Computed properties of Ag3C (P6322)

This crystal was modelled from Pd3B (P6322) by replacing B by C, then replacing Pd by Ag.

r2SCAN: meta-GGA DFT (VASP), gave the structure
HSE06: hybrid DFT (VASP), at the r2SCAN geometry
PBEsol: plane-wave DFT (VASP), relaxed for itself
PET-OMat-S: machine-learned potential, relaxed for itself

Computing times, on virtual CPUs of a shared Intel Xeon server
Method | k-points | One run
r2SCAN (VASP) | 8×8×8 | 4.1 min on 1 CPU
PBEsol (VASP) | 8×8×8 | 1.9 min on 1 CPU
rSCAN (VASP) | 8×8×8 | 2.4 min on 2 CPUs
HSE06 (VASP) | 6×6×6 | 14 min on 16 CPUs
PET-OMat-S | n/a | under 1 s on 1 CPU
One run is the wall time to compute the 8-atom cell from scratch, at fixed geometry with those k-points, plus any analysis of its bands, orbitals and charges, which differs between methods. HSE06 (VASP) takes its exact exchange from every second k-point along each axis.

The formation energy's elemental references include diamond-cubic C. Optical values are for the mean permittivity over polarisations, from direct transitions, broadened by 0.1 eV or more, and lack excitons, local fields and phonons. They have a k-mesh of their own (12×12×12), which can leave them a few per cent off. Free electrons have Gaussian fillings of 0.2 eV here, and an assumed damping of 0.1 eV. In tests on known metals, the reflectance of orange or red light was typically 5 points off, but up to 30 in coloured ones such as copper and gold. In tests on known crystals, the index and extinction at 193 nm were typically 0.1 off, and at times 0.6. HSE06 tends to make a metal's bands too wide and its moments too large, so a GGA is often nearer to measurement. The density of states is a broadened average over interpolated bands, and can be 20% or more from the value at the Fermi level itself.

{"space_group": "P6322 (No. 182)", "abc_angstrom": [5.241, 5.241, 5.24], "angles": [90, 90, 120], "sites": [["C", "2c", 0.3333, 0.6667, 0.25], ["Ag", "6g", 0, 0.3268, 0]]}

At 0 K, PBEsol finds no imaginary vibration at the zone centre. In r2SCAN it is unstable against its elements.

Property | Method and value
Formation energy (eV/atom) | r2SCAN gives 0.974, PBEsol gives 0.964, PET-OMat-S gives 0.931
Volume per atom (Å³) | r2SCAN gives 15.58, PBEsol gives 14.90, PET-OMat-S gives 15.72
Reflectance at 589 nm (%) | r2SCAN gives 46.7, PBEsol gives 49.9
Refractive index at 589 nm | r2SCAN gives 2.73, PBEsol gives 2.70
Extinction coefficient at 193 nm | r2SCAN gives 1.50, PBEsol gives 1.47
Bulk modulus (GPa) | PET-OMat-S gives 89
Density of states at E_F (states/eV per atom) | r2SCAN gives 0.62, HSE06 gives 0.49, PBEsol gives 0.64
Highest phonon at Γ (cm⁻¹) | PBEsol gives 485, PET-OMat-S gives 467

It has no band gap in r2SCAN, and the states at the Fermi level are mainly Ag d and C p. It has none in HSE06 either.